Monoclinic In2ScAlPN3 from first principles

In2ScAlPN3 was modelled from In2GaAlN4 (I-4; itself made from InAlN2 by substitution) by rearranging the Ga and In atoms into a pattern of space group I-42m, then replacing Ga by Sc, then replacing 25% of the N by P in an ordered pattern.

Method
We optimised the atoms and lattice with plane-wave PBE in VASP, keeping the symmetry. For comparison we relaxed it with the machine-learned potential PET-OMAD-S+D3(BJ).

Computing times, on virtual CPUs of a shared server
Method | k-points | One run
PBE (VASP) | 7×7×7 | 4 min on 2 CPUs
PET-OMAD-S+D3(BJ) | n/a | under 1 s on 1 CPU
One run is the wall time to compute the 8-atom cell from scratch, at fixed geometry with those k-points, plus any analysis of its bands, orbitals and charges, which differs between methods.

The formation energy's elemental references include orthorhombic P.

Properties
Property | Method and value
Band gap (eV) | PBE gives 0.76
Formation energy (eV/atom) | PBE gives −0.541, PET-OMAD-S+D3(BJ) gives −0.656
Volume per atom (Å³) | PBE gives 16.23, PET-OMAD-S+D3(BJ) gives 15.39
Bulk modulus (GPa) | PET-OMAD-S+D3(BJ) gives 126

In PBE the gap is indirect; the valence edge is mainly N p and P p; the conduction edge is mainly In s, N p and N s.

Stability
At 0 K, PET-OMAD-S+D3(BJ) finds no imaginary vibration in a supercell of 64 atoms. Its PBE energy of mixing from In2ScAlN4 and In2ScAlP4 in the I-42m structure is +80 meV/atom.

Structure
{"space_group": "Cm (No. 8)", "abc_angstrom": [7.379, 7.288, 5.966], "angles": [90, 125.95, 90], "sites": [["P", "2a", 0.081, 0, 0.7273], ["N", "2a", 0.6022, 0, 0.721], ["N", "4b", 0.1188, 0.268, 0.2828], ["Al", "2a", 0.6892, 0, 0.4748], ["In", "4b", 0.2493, 0.2756, 0.0247], ["Sc", "2a", 0.25, 0, 0.4619]]}